Relaxed structures: Ru2GaP

Films of Ru2GaP with (100) faces were cut to different thicknesses. Each has the bulk's composition, and bare surfaces. Indices refer to the conventional cell of the ordered crystal (P21). The in-plane lattice was held at the bulk's, and all atoms relaxed.

The (100) surface of Ru2GaP (P21), 4.8 Å film, relaxed in PBE (VASP):
8
Lattice="4.8244 0 0 0 4.8636 0 0 0 16.9903" pbc="T T F"
Ga 0.321 0.191 6.892
P 2.119 2.622 7.117
Ru 2.738 0.191 7.558
Ru 4.471 2.622 7.647
Ru 2.059 2.622 9.343
Ru 0.326 0.191 9.432
P 4.531 2.623 9.874
Ga 2.733 0.191 10.099

The (100) surface of Ru2GaP (P21), 9.5 Å film, relaxed in PBE (VASP):
16
Lattice="4.8244 0 0 0 4.8636 0 0 0 21.755" pbc="T T F"
Ga 0.743 1.552 6.512
Ru 3.085 0.634 7.13
Ru 4.243 3.234 7.948
P 1.576 4.064 7.983
P 4.043 1.211 9.09
Ru 1.794 2.07 9.074
Ru 0.655 4.568 10.183
Ga 3.159 3.607 10.407
Ga 0.747 2.019 11.348
Ru 3.068 1.058 11.572
Ru 4.206 3.555 12.681
P 1.631 4.415 12.665
P 3.988 1.561 13.772
Ru 1.83 2.392 13.807
Ru 0.672 0.128 14.625
Ga 3.155 4.074 15.243

The (100) surface of Ru2GaP (P21), 14.3 Å film, relaxed in PBE (VASP):
24
Lattice="4.8244 0 0 0 4.8636 0 0 0 26.5197" pbc="T T F"
Ga 0.738 1.559 6.491
Ru 3.072 0.617 7.091
Ru 4.255 3.218 7.947
P 1.58 4.069 7.999
P 4.036 1.182 9.042
Ru 1.821 2.068 9.073
Ru 0.631 4.581 10.173
Ga 3.155 3.588 10.466
Ga 0.757 2.037 11.313
Ru 3.059 1.025 11.596
Ru 4.267 3.548 12.735
P 1.577 4.53 12.8
P 3.989 1.477 13.72
Ru 1.855 2.458 13.785
Ru 0.647 0.118 14.923
Ga 3.169 3.97 15.206
Ga 0.742 2.419 16.053
Ru 3.044 1.426 16.346
Ru 4.233 3.939 17.447
P 1.623 4.825 17.478
P 3.992 1.938 18.52
Ru 1.842 2.789 18.573
Ru 0.659 0.526 19.429
Ga 3.15 4.448 20.029
